Crystal record: PbGe2Si7 (R3m)

PbGe2Si7 was modelled from SnGe2Si7 (R3m; itself made from Si by substitution) by replacing Sn by Pb.

We optimised the atoms and lattice with plane-wave PBEsol in VASP, keeping the symmetry. For comparison we relaxed it with the machine-learned potential PET-OMat-S.

Computing times, on virtual CPUs of a shared server
Method | k-points | One run
PBEsol (VASP) | 9×9×9 | 2.9 min on 6 CPUs
LAK (VASP) | 9×9×9 | 11 min on 6 CPUs
PET-OMat-S | n/a | under 1 s on 1 CPU
One run is the wall time to compute the 10-atom cell from scratch, at fixed geometry with those k-points, plus any analysis of its bands, orbitals and charges, which differs between methods.

The density of states is a broadened average over interpolated bands, and can be 20% or more from the value at the Fermi level itself.

data_PbGe2Si7
_symmetry_space_group_name_H-M 'R3m'
_symmetry_Int_Tables_number 160
_cell_length_a 3.955
_cell_length_b 3.955
_cell_length_c 48.951
_cell_angle_alpha 90
_cell_angle_beta 90
_cell_angle_gamma 120
loop_
_atom_site_label
_atom_site_fract_x
_atom_site_fract_y
_atom_site_fract_z
Si1 0 0 0.9469
Si2 0 0 0.2948
Si3 0 0 0.5484
Si4 0 0 0.5005
Si5 0 0 0.7537
Si6 0 0 0.1019
Si7 0 0 0.706
Ge1 0 0 0.8977
Ge2 0 0 0.1512
Pb1 0 0 0.349

At 0 K, PET-OMat-S finds a vibration that is very soft or unstable. In PBEsol it is unstable against its elements.

Method | Formation energy (eV/atom) | Volume per atom (Å³) | Bulk modulus (GPa) | Density of states at E_F (states/eV per atom)
PBEsol | 0.149 | 22.10 | n/a | 0.11
PET-OMat-S | 0.159 | 22.77 | 69 | n/a

It has no band gap in PBEsol.